Relaxed structures: C6N6O3

In C6N6O3 at 2 GPa, every O atom was replaced by S, Se or Te. Each began in the structure of C6N6O3, and the atoms and the lattice relaxed at 2 GPa within its symmetry.

C6N6O3 (P21), at 2 GPa, relaxed in HSE06+D3 (VASP):
{"group": "P2_1", "cell": {"a": 5.529, "b": 7.539, "c": 8.832, "beta": 107.5}, "sites": [["C", "2a", 0.0279, 0.7954, 0.8911], ["C", "2a", 0.0815, 0.5153, 0.433], ["C", "2a", 0.1485, 0.0068, 0.6979], ["C", "2a", 0.1859, 0.9111, 0.8405], ["C", "2a", 0.3175, 0.9164, 0.3348], ["C", "2a", 0.4358, 0.4845, 0.5927], ["N", "2a", 0.101, 0.1966, 0.07], ["N", "2a", 0.119, 0.8552, 0.2834], ["N", "2a", 0.2818, 0.4191, 0.453], ["N", "2a", 0.3385, 0.6128, 0.6547], ["N", "2a", 0.3533, 0.091, 0.6974], ["N", "2a", 0.4236, 0.9443, 0.9279], ["O", "2a", 0.1019, 0.6331, 0.5491], ["O", "2a", 0.4469, 0.4026, 0.9415], ["O", "2a", 0.4704, 0.5557, 0.164]]}

C6N6S3 (P21), at 2 GPa, relaxed in r2SCAN+D3(BJ) (our DFT code):
{"group": "P2_1", "cell": {"a": 4.686, "b": 9.503, "c": 9.726, "beta": 103.32}, "sites": [["C", "2a", 0.051, 0.1197, 0.3478], ["C", "2a", 0.1464, 0.5414, 0.5913], ["C", "2a", 0.24, 0.6874, 0.1609], ["C", "2a", 0.3897, 0.4904, 0.4355], ["C", "2a", 0.4354, 0.5741, 0.1905], ["C", "2a", 0.4888, 0.9884, 0.6877], ["N", "2a", 0.0823, 0.7823, 0.133], ["N", "2a", 0.1996, 0.5802, 0.4652], ["N", "2a", 0.2126, 0.1843, 0.2998], ["N", "2a", 0.2772, 0.4298, 0.659], ["N", "2a", 0.2894, 0.8908, 0.6922], ["N", "2a", 0.4153, 0.0337, 0.9087], ["S", "2a", 0.1957, 0.8946, 0.841], ["S", "2a", 0.4218, 0.0989, 0.0656], ["S", "2a", 0.4877, 0.3639, 0.5649]]}

C6N6S3 (P21), at 2 GPa, relaxed in rVV10 (our DFT code):
{"group": "P2_1", "cell": {"a": 4.726, "b": 9.4, "c": 9.749, "beta": 103.27}, "sites": [["C", "2a", 0.0544, 0.1189, 0.346], ["C", "2a", 0.1429, 0.5402, 0.5928], ["C", "2a", 0.2335, 0.6889, 0.1588], ["C", "2a", 0.3881, 0.4905, 0.4362], ["C", "2a", 0.4308, 0.5747, 0.1895], ["C", "2a", 0.4902, 0.9891, 0.6872], ["N", "2a", 0.0752, 0.7851, 0.1275], ["N", "2a", 0.1963, 0.5805, 0.4662], ["N", "2a", 0.2147, 0.1846, 0.2967], ["N", "2a", 0.2755, 0.4269, 0.6612], ["N", "2a", 0.2872, 0.8911, 0.6901], ["N", "2a", 0.4192, 0.0344, 0.9101], ["S", "2a", 0.1932, 0.8933, 0.8405], ["S", "2a", 0.426, 0.1009, 0.0685], ["S", "2a", 0.4889, 0.3608, 0.5663]]}

C6N6S3 (P21), at 2 GPa, relaxed in HSE06+D3 (VASP):
{"group": "P2_1", "cell": {"a": 4.762, "b": 9.601, "c": 9.771, "beta": 102.47}, "sites": [["C", "2a", 0.0426, 0.119, 0.3467], ["C", "2a", 0.1503, 0.5405, 0.5909], ["C", "2a", 0.2399, 0.6861, 0.1631], ["C", "2a", 0.3871, 0.4895, 0.4344], ["C", "2a", 0.4315, 0.5733, 0.19], ["C", "2a", 0.495, 0.9878, 0.6901], ["N", "2a", 0.0849, 0.78, 0.1389], ["N", "2a", 0.1999, 0.1838, 0.298], ["N", "2a", 0.2024, 0.5788, 0.4653], ["N", "2a", 0.278, 0.4302, 0.656], ["N", "2a", 0.3004, 0.8922, 0.6977], ["N", "2a", 0.4204, 0.0344, 0.9084], ["S", "2a", 0.2096, 0.8986, 0.8451], ["S", "2a", 0.4219, 0.1001, 0.0628], ["S", "2a", 0.4812, 0.3657, 0.5611]]}

C6N6Se3 (P21), at 2 GPa, relaxed in r2SCAN+D3(BJ) (our DFT code):
{"group": "P2_1", "cell": {"a": 5.97, "b": 7.144, "c": 10.165, "beta": 101.52}, "sites": [["C", "2a", 0.1111, 0.0174, 0.6132], ["C", "2a", 0.166, 0.0671, 0.4097], ["C", "2a", 0.1691, 0.9928, 0.7567], ["C", "2a", 0.3079, 0.1195, 0.3186], ["C", "2a", 0.4024, 0.0162, 0.8276], ["C", "2a", 0.44, 0.6249, 0.2264], ["N", "2a", 0.01, 0.9521, 0.8233], ["N", "2a", 0.0559, 0.5595, 0.6346], ["N", "2a", 0.2662, 0.0412, 0.5401], ["N", "2a", 0.3181, 0.7312, 0.2616], ["N", "2a", 0.4208, 0.1725, 0.2466], ["N", "2a", 0.4414, 0.9574, 0.952], ["Se", "2a", 0.0991, 0.9286, 0.9996], ["Se", "2a", 0.1862, 0.5254, 0.4916], ["Se", "2a", 0.2915, 0.4544, 0.9259]]}

C6N6Se3 (P21), at 2 GPa, relaxed in rVV10 (our DFT code):
{"group": "P2_1", "cell": {"a": 6.096, "b": 7.072, "c": 10.111, "beta": 101.57}, "sites": [["C", "2a", 0.1095, 0.0131, 0.6163], ["C", "2a", 0.1659, 0.9915, 0.7615], ["C", "2a", 0.1659, 0.0614, 0.4098], ["C", "2a", 0.3099, 0.1177, 0.3213], ["C", "2a", 0.3968, 0.0166, 0.8327], ["C", "2a", 0.4481, 0.6225, 0.2254], ["N", "2a", 0.0062, 0.9538, 0.8279], ["N", "2a", 0.0529, 0.5553, 0.6367], ["N", "2a", 0.2626, 0.0344, 0.5422], ["N", "2a", 0.3245, 0.7266, 0.2623], ["N", "2a", 0.4274, 0.1786, 0.2541], ["N", "2a", 0.4383, 0.9605, 0.9594], ["Se", "2a", 0.0908, 0.9343, 0.0092], ["Se", "2a", 0.1867, 0.5244, 0.4908], ["Se", "2a", 0.2965, 0.4692, 0.9141]]}
